Zr4Zn3AgIn4 (Imm2)

This crystal was modelled from ZrAuIn (P63mc) by replacing Au by Ag, then replacing 75% of the Ag by Zn in an ordered pattern.

How was it computed?
The DFT code relaxed the cell in r2SCAN, with the DFT code's soft PAW datasets, plane waves to 500 eV, Gaussian smearing of 0.1 eV. A copy was also relaxed with the hybrid HSE06, PBEsol and the machine-learned potential PET-MAD-S 1.6.

Computing times, on virtual CPUs of a shared AMD EPYC server
Method | k-points | One run
r2SCAN | 8×8×8 | 2.4 min on 2 CPUs
PBEsol | 8×8×8 | 2.4 min on 1 CPU
HSE06 | 8×8×8 | 1.9 min on 16 CPUs
PET-MAD-S 1.6 | n/a | under 1 s on 1 CPU
One run is the wall time to compute the 12-atom cell from scratch, at fixed geometry with those k-points, plus any analysis of its bands, orbitals and charges, which differs between methods.

HSE06 tends to make a metal's bands too wide and its moments too large, so a GGA is often nearer to measurement. The density of states is a broadened average over interpolated bands, and can be 20% or more from the value at the Fermi level itself.

Where are the atoms?
The crystal is orthorhombic, Imm2 (No. 44), with a = 4.591 Å, b = 12.946 Å, c = 7.976 Å. Its sites are Zr 4d (0, 0.3739, 0.991), 4d (0, 0.1253, 0.010); In 2b (1/2, 0, 0.169), 2a (0, 0, 0.663), 4d (0, 0.2555, 0.333); Zn 4d (0, 0.2462, 0.666), 2a (0, 0, 0.333); Ag 2b (0, 1/2, 0.333).

What is known of its stability?
At 0 K, r2SCAN finds it unstable, with imaginary vibration at the zone centre (down to 37i cm⁻¹).

What does the calculation predict?
Property | r2SCAN | HSE06 | PBEsol | PET-MAD-S 1.6
Formation energy (eV/atom) | −0.333 | −0.322 | −0.302 | −0.320
Volume per atom (Å³) | 19.75 | 19.85 | 19.24 | 19.75
Density of states within 0.4 eV of E_F (states/eV per atom) | 0.41 | 0.33 | 0.47 | n/a

It has no band gap in r2SCAN, and the states at the Fermi level are mainly Zr d. It has none in HSE06 either.